Computed properties of TaZrTi2O8 (P422)

TaZrTi2O8 was built from HfZrTi2O8 (P222; itself made from HfO2 by substitution) by replacing Hf by Ta.

The geometry is from r2SCAN (VASP, 520 eV cutoff) under symmetry constraints. Values from PBEsol (VASP) and the machine-learned potential SevenNet-l3i5 follow a separate relaxation.

Computing times, on virtual CPUs of a shared Intel Xeon server
Method | k-points | One run
r2SCAN (VASP) | 6×6×6 | not given
PBEsol (VASP) | 6×6×6 | not given
SCAN (VASP) | 6×6×6 | not given
TM (VASP) | 6×6×6 | not given
SevenNet-l3i5 | n/a | under 1 s on 1 CPU
PBEsol+DMFT (w2dynamics) | 8×8×8 | 22 min on 8 CPUs
One run is the wall time to compute the 12-atom cell from scratch, at fixed geometry with those k-points, plus any analysis of its bands, orbitals and charges, which differs between methods. DMFT's k-points and times are for primitive cells, which can have fewer atoms, and one run covers its bands and all the iterations of its loop.

A machine-learned potential finds that this structure, once disturbed, distorts and gains at least 13 meV per atom. r2SCAN tends to overstate a metal's moments. r2SCAN often misses the gap of magnetic compounds like this one. The density of states is a broadened average over interpolated bands, and can be 20% or more from the value at the Fermi level itself. Bulk TaZrTi2O8 was computed with parallel spins. At its relaxed geometry under PBEsol, one antiparallel start ends within 15 meV per magnetic atom, so the true order is left open.

data_TaZrTi2O8
_symmetry_space_group_name_H-M 'P422'
_symmetry_Int_Tables_number 89
_cell_length_a 5.01
_cell_length_b 5.01
_cell_length_c 4.92
_cell_angle_alpha 90
_cell_angle_beta 90
_cell_angle_gamma 90
loop_
_atom_site_label
_atom_site_fract_x
_atom_site_fract_y
_atom_site_fract_z
O1 0.3076 0.206 0.2626
Ti1 0 0.5 0
Zr1 0 0 0.5
Ta1 0.5 0.5 0.5

Property | r2SCAN | PBEsol | SevenNet-l3i5
Formation energy (eV/atom) | −3.298 | −3.097 | −2.942
Spin moment per atom (μB) | 0.08 | 0.08 | n/a
Volume per atom (Å³) | 10.29 | 10.17 | 10.54
Density of states within 0.4 eV of E_F (states/eV per atom) | 0.25 | 0.42 | n/a

It has no band gap in r2SCAN, and the states at the Fermi level are mainly Ti d. The hybrid HSE06 in the program VASP has no result, as it failed a test of convergence. Dynamical mean-field theory (PBEsol+DMFT in w2dynamics; U = 4.6 eV and J = 0.57 eV on Ti d; a static U of 8 eV on O p) describes the paramagnet at 600 K. Such results depend on U and J, and some true Mott insulators stay metals. The paramagnet is a Fermi liquid. It has a mass enhancement of 1.0 and no large unscreened d moment.

At 0 K, SevenNet-l3i5 finds it unstable, with imaginary vibration at the zone centre (down to 83i cm⁻¹).